Relaxed structures: SnO

Sheets with different numbers of (001) layers were taken from layered SnO, stacked as in the bulk. Each sheet stands free in vacuum, and its atoms and in-plane lattice relaxed.

A sheet of SnO (P4/nmm), 4 layers, relaxed in PBE+D3(BJ) (Quantum ESPRESSO):
16
Lattice="3.8304 0 0 0 3.8304 0 0 0 29.5667" pbc="T T F"
Sn 0 1.915 6.437
O 0 0 7.61
O 1.915 1.915 7.61
Sn 1.915 0 8.781
Sn 0 1.915 11.234
O 0 0 12.397
O 1.915 1.915 12.397
Sn 1.915 0 13.559
Sn 0 1.915 16.007
O 0 0 17.17
O 1.915 1.915 17.17
Sn 1.915 0 18.332
Sn 0 1.915 20.785
O 0 0 21.956
O 1.915 1.915 21.956
Sn 1.915 0 23.13
